Tetragonal NbRuAgAl from first principles

NbRuAgAl was modelled from NbRuPtAl (P4mm; itself made from RuAl by substitution) by replacing Pt by Ag.

Structure relaxed by r2SCAN in our DFT code. Relaxed separately: PBEsol (our DFT code).

Computing times, on virtual CPUs of a shared Intel Xeon (Granite Rapids) server
Method | k-points | One run
r2SCAN (our DFT code) | 13×13×6 | 2.2 min on 1 CPU
r2SCAN (VASP) | 13×13×6 | not given
PBEsol (our DFT code) | 13×13×6 | 52 s on 1 CPU
revTPSS (VASP) | 13×13×6 | not given
One run is the wall time to compute the 4-atom cell from scratch, at fixed geometry with those k-points, plus any analysis of its bands, orbitals and charges, which differs between methods.

The plasma energy is the unscreened one, from the bands' slopes on the Fermi surface, which was sampled on a fine grid of its own, and not on the k-mesh. It is not the plasmon's energy, which is shifted by transitions between bands. Among metals that have been measured, Drude fits to optical data mostly come within 10% of such values for simple and noble metals. They are up to about 40% lower for transition metals and their compounds, and lower still for strongly correlated ones. The mean over directions is a root mean square, and can be far from the value in any one direction: here the values in the basal plane and along c differ by a factor of up to 1.6. The product ρλ of resistivity and mean free path follows from the Fermi surface alone, which was sampled on a fine grid of its own, and not on the k-mesh. It assumes one mean free path λ for all electrons, and gives neither ρ nor λ by itself. The smaller it is, the less resistivity a thin film's or wire's surfaces add. As a guide to real films it is rough: among metals that have been measured, fits to resistivity against thickness match it for some, and are larger for most, at times tenfold. The mean over directions is a harmonic one, and can be far from the value in any one direction: here the values in the basal plane and along c differ by a factor of up to 2.7.

Tetragonal, P4mm (No. 99), with a = 2.974 Å, c = 7.129 Å
Al 1a (0, 0, 0.972)
Nb 1a (0, 0, 0.534)
Ru 1b (1/2, 1/2, 0.770)
Ag 1b (1/2, 1/2, 0.224)

Property | Method and value
Formation energy (eV/atom) | r2SCAN gives −0.258, PBEsol gives −0.247
Volume per atom (Å³) | r2SCAN gives 15.77, PBEsol gives 15.48
Drude plasma energy (mean over directions), in eV | r2SCAN gives 4.51, PBEsol gives 4.52
Resistivity times mean free path, ρλ (mean over directions), in 10⁻¹⁶ Ω m² | r2SCAN gives 11.0, PBEsol gives 10.8

It has no band gap in r2SCAN, and the states at the Fermi level are mainly Nb d and Ru d. The machine-learned potential SevenNet-0 disagrees on the formation energy, giving −0.380 eV/atom.

At 0 K, PBEsol finds an imaginary vibration in a supercell of 72 atoms, which may only come from too few k-points.